Relaxed structures: In4AlAs5

In In4AlAs5, every As atom was replaced by N, P or Sb. Each began in the structure of In4AlAs5, and the atoms and the lattice relaxed within its symmetry.

In4AlSb5 (R3m), relaxed in PBE (VASP):
{"group": "R3m", "cell": {"a": 4.636, "c": 56.709}, "sites": [["Al", "3a", 0, 0, 0.0501], ["In", "3a", 0, 0, 0.2506], ["In", "3a", 0, 0, 0.4481], ["In", "3a", 0, 0, 0.6518], ["In", "3a", 0, 0, 0.8494], ["Sb", "3a", 0, 0, 0.0025], ["Sb", "3a", 0, 0, 0.2001], ["Sb", "3a", 0, 0, 0.3973], ["Sb", "3a", 0, 0, 0.6013], ["Sb", "3a", 0, 0, 0.7988]]}

In4AlP5 (R3m), held on the lattice of In4AlAs5, relaxed in PBE (VASP):
{"group": "R3m", "cell": {"a": 4.312, "c": 52.798}, "sites": [["Al", "3a", 0, 0, 0.9506], ["In", "3a", 0, 0, 0.1507], ["In", "3a", 0, 0, 0.3477], ["In", "3a", 0, 0, 0.5522], ["In", "3a", 0, 0, 0.7491], ["P", "3a", 0, 0, 0.2014], ["P", "3a", 0, 0, 0.3984], ["P", "3a", 0, 0, 0.6032], ["P", "3a", 0, 0, 0.7999], ["P", "3a", 0, 0, 0.9969]]}
